Relaxed structures: BaMg4GeSi2

In BaMg4GeSi2, every Mg atom was replaced by Li, Cd or In. Each began in the structure of BaMg4GeSi2, and the atoms and the lattice relaxed within its symmetry.

BaMg4GeSi2 (P4/mmm), relaxed in LDA (GPAW):
{"group": "P4/mmm", "cell": {"a": 4.55, "c": 8.461}, "sites": [["Ba", "1a", 0, 0, 0], ["Ge", "1b", 0, 0, 0.5], ["Mg", "4i", 0, 0.5, 0.3163], ["Si", "2h", 0.5, 0.5, 0.1416]]}

BaMg4GeSi2 (P4/mmm), relaxed in BEEF-vdW (VASP):
{"group": "P4/mmm", "cell": {"a": 4.638, "c": 8.63}, "sites": [["Ba", "1a", 0, 0, 0], ["Ge", "1b", 0, 0, 0.5], ["Mg", "4i", 0, 0.5, 0.3154], ["Si", "2h", 0.5, 0.5, 0.1417]]}

BaLi4GeSi2 (P4/mmm), relaxed in BEEF-vdW (VASP):
{"group": "P4/mmm", "cell": {"a": 4.568, "c": 8.393}, "sites": [["Ba", "1a", 0, 0, 0], ["Ge", "1b", 0, 0, 0.5], ["Li", "4i", 0, 0.5, 0.3292], ["Si", "2h", 0.5, 0.5, 0.1348]]}

BaLi4GeSi2 (P4/mmm), relaxed in r2SCAN (VASP):
{"group": "P4/mmm", "cell": {"a": 4.59, "c": 8.391}, "sites": [["Ba", "1a", 0, 0, 0], ["Ge", "1b", 0, 0, 0.5], ["Li", "4i", 0, 0.5, 0.3331], ["Si", "2h", 0.5, 0.5, 0.133]]}

BaCd4GeSi2 (P4/mmm), relaxed in BEEF-vdW (VASP):
{"group": "P4/mmm", "cell": {"a": 4.813, "c": 8.576}, "sites": [["Ba", "1a", 0, 0, 0], ["Cd", "4i", 0, 0.5, 0.3128], ["Ge", "1b", 0, 0, 0.5], ["Si", "2h", 0.5, 0.5, 0.1378]]}

BaCd4GeSi2 (P4/mmm), relaxed in r2SCAN (VASP):
{"group": "P4/mmm", "cell": {"a": 4.73, "c": 8.445}, "sites": [["Ba", "1a", 0, 0, 0], ["Cd", "4i", 0, 0.5, 0.3139], ["Ge", "1b", 0, 0, 0.5], ["Si", "2h", 0.5, 0.5, 0.141]]}

BaIn4GeSi2 (P4/mmm), relaxed in LDA (GPAW):
{"group": "P4/mmm", "cell": {"a": 4.486, "c": 9.688}, "sites": [["Ba", "1a", 0, 0, 0], ["Ge", "1b", 0, 0, 0.5], ["In", "4i", 0, 0.5, 0.3034], ["Si", "2h", 0.5, 0.5, 0.1213]]}

BaIn4GeSi2 (P4/mmm), relaxed in BEEF-vdW (VASP):
{"group": "P4/mmm", "cell": {"a": 4.702, "c": 9.933}, "sites": [["Ba", "1a", 0, 0, 0], ["Ge", "1b", 0, 0, 0.5], ["In", "4i", 0, 0.5, 0.3024], ["Si", "2h", 0.5, 0.5, 0.1178]]}

BaIn4GeSi2 (P4/mmm), relaxed in r2SCAN (VASP):
{"group": "P4/mmm", "cell": {"a": 4.628, "c": 9.753}, "sites": [["Ba", "1a", 0, 0, 0], ["Ge", "1b", 0, 0, 0.5], ["In", "4i", 0, 0.5, 0.305], ["Si", "2h", 0.5, 0.5, 0.121]]}

BaIn4GeSi2 (P4/mmm), held on the lattice of BaMg4GeSi2, relaxed in PBEsol (VASP):
{"group": "P4/mmm", "cell": {"a": 4.59, "c": 8.553}, "sites": [["Ba", "1a", 0, 0, 0], ["Ge", "1b", 0, 0, 0.5], ["In", "4i", 0, 0.5, 0.3108], ["Si", "2h", 0.5, 0.5, 0.1332]]}

BaIn4GeSi2 (P4/mmm), held on the lattice of BaMg4GeSi2, relaxed in BEEF-vdW (VASP):
{"group": "P4/mmm", "cell": {"a": 4.638, "c": 8.63}, "sites": [["Ba", "1a", 0, 0, 0], ["Ge", "1b", 0, 0, 0.5], ["In", "4i", 0, 0.5, 0.3093], ["Si", "2h", 0.5, 0.5, 0.1309]]}

BaIn4GeSi2 (P4/mmm), held on the lattice of BaMg4GeSi2, relaxed in r2SCAN (VASP):
{"group": "P4/mmm", "cell": {"a": 4.611, "c": 8.607}, "sites": [["Ba", "1a", 0, 0, 0], ["Ge", "1b", 0, 0, 0.5], ["In", "4i", 0, 0.5, 0.3122], ["Si", "2h", 0.5, 0.5, 0.1324]]}
